Orthorhombic Mn2Mg5Ga from first principles

This crystal was modelled from Mn2Zn5Ga (Pbam) by replacing Zn by Mg.

How was it computed?
Our DFT code relaxed the cell in r2SCAN, with our DFT code's soft PAW datasets, plane waves to 500 eV, Gaussian smearing of 0.1 eV. A copy was also relaxed with the hybrid HSE06 (our DFT code), PBEsol (our DFT code) and the machine-learned potential PET-OMat-S.

Computing times, on virtual CPUs of a shared AMD EPYC server
Method | k-points | One run
r2SCAN (our DFT code) | 5×3×7 | 88 s on 2 CPUs
PBEsol (our DFT code) | 5×3×7 | 90 s on 1 CPU
MS0 (VASP) | 5×3×7 | not given
r2SCAN+rVV10 (our DFT code) | 5×3×7 | 51 s on 2 CPUs
HSE06 (our DFT code) | 5×3×7 | 1.7 min on 16 CPUs
PET-OMat-S | n/a | under 1 s on 1 CPU
PBEsol+DMFT (w2dynamics) | 8×6×4 | not given
One run is the wall time to compute the 16-atom cell from scratch, at fixed geometry with those k-points, plus any analysis of its bands, orbitals and charges, which differs between methods. DMFT's k-points and times are for primitive cells, which can have fewer atoms, and one run covers its bands and all the iterations of its loop.

r2SCAN: This metal's shear constants change too much with the k-mesh or smearing to give. r2SCAN tends to overstate a metal's moments. The formation energy's elemental references include antiferromagnetic fcc Mn. HSE06 tends to make a metal's bands too wide and its moments too large, so a GGA is often nearer to measurement. The density of states is a broadened average over interpolated bands, and can be 20% or more from the value at the Fermi level itself. Bulk Mn2Mg5Ga was computed with parallel spins. At its relaxed geometry under PBEsol, the lower of two antiparallel starts ends about 50 meV per magnetic atom higher, and no other order was tried.

What does the calculation predict?
Property | r2SCAN | HSE06 | PBEsol | PET-OMat-S
Formation energy (eV/atom) | 0.010 | 0.021 | 0.167 | 0.097
Spin moment per atom (μB) | 0.93 | 1.04 | 0.80 | n/a
Volume per atom (Å³) | 18.90 | 19.99 | 17.77 | 18.49
Bulk modulus (GPa) | 49 | n/a | 50 | 43
Density of states within 0.4 eV of E_F (states/eV per atom) | 0.47 | 0.40 | 0.58 | n/a
Highest phonon at Γ (cm⁻¹) | n/a | n/a | 323 | 300

It has no band gap in r2SCAN. It has none in HSE06 either. Dynamical mean-field theory (PBEsol+DMFT in w2dynamics; U = 6 eV and J = 0.76 eV on Mn d) describes the paramagnet at 600 K. Such results depend on U and J. The paramagnet is a metal whose carriers scatter strongly off the large moments of Mn, so no mass enhancement is given. It has unscreened d moments of up to 3.3 μB.

What is known of its stability?
At 0 K, PBEsol finds no imaginary vibration at the zone centre.

Where are the atoms?
The crystal is orthorhombic, Pbam (No. 55), with a = 6.031 Å, b = 12.035 Å, c = 4.166 Å. Its sites are Mn 4g (0.243, 0.3808, 0); Mg 2b (0, 0, 1/2), 4g (0.254, 0.1233, 0), 4h (0.001, 0.2559, 1/2); Ga 2d (0, 1/2, 1/2).